Crystal record: Hf4Si4TeS3 (I4mm)

Hf4Si4TeS3 was derived from HfSiSe (P4/nmm) by replacing Se by S, then replacing 25% of the S by Te in an ordered pattern.

Method
We optimised the atoms and lattice with plane-wave PBEsol in GPAW, keeping the symmetry. For comparison we relaxed it with the machine-learned potential PET-OMat-S.

Computing times, on virtual CPUs of a shared Intel Xeon server
Method | k-points | One run
PBEsol (GPAW) | 7×7×7 | 2.7 min on 8 CPUs
PET-OMat-S | n/a | under 1 s on 1 CPU
One run is the wall time to compute the 12-atom cell from scratch, at fixed geometry with those k-points, plus any analysis of its bands, orbitals and charges, which differs between methods.

The formation energy's elemental references include the S8 molecule.

Structure
The crystal is tetragonal (I4mm). Its primitive cell in POSCAR format:
Hf4Si4TeS3
1.0
-3.4926 3.4926 0
-3.4926 -3.4926 0
0 3.4926 8.7697
Si Te S Hf
4 1 3 4
Direct
0.9979 0.0022 0.0043
0.4978 0.5021 0.0043
0.9979 0.5021 0.0043
0.4978 0.0022 0.0043
0.4479 0.0521 0.6041
0.9254 0.5746 0.6492
0.0735 0.9265 0.353
0.5735 0.4265 0.353
0.8689 0.1311 0.7621
0.3689 0.6311 0.7621
0.6258 0.8742 0.2484
0.1246 0.3754 0.2509

Properties
Formation energy (eV/atom): PBEsol gives −1.086, PET-OMat-S gives −1.006
Volume per atom (Å³): PBEsol gives 17.83, PET-OMat-S gives 19.49
Bulk modulus (GPa): PET-OMat-S gives 63

It has no band gap in PBEsol.

Stability
At 0 K, PET-OMat-S finds no imaginary vibration in a supercell of 48 atoms. Its PBEsol energy of mixing from HfSiS and HfSiTe in the P4/nmm structure is +57 meV/atom.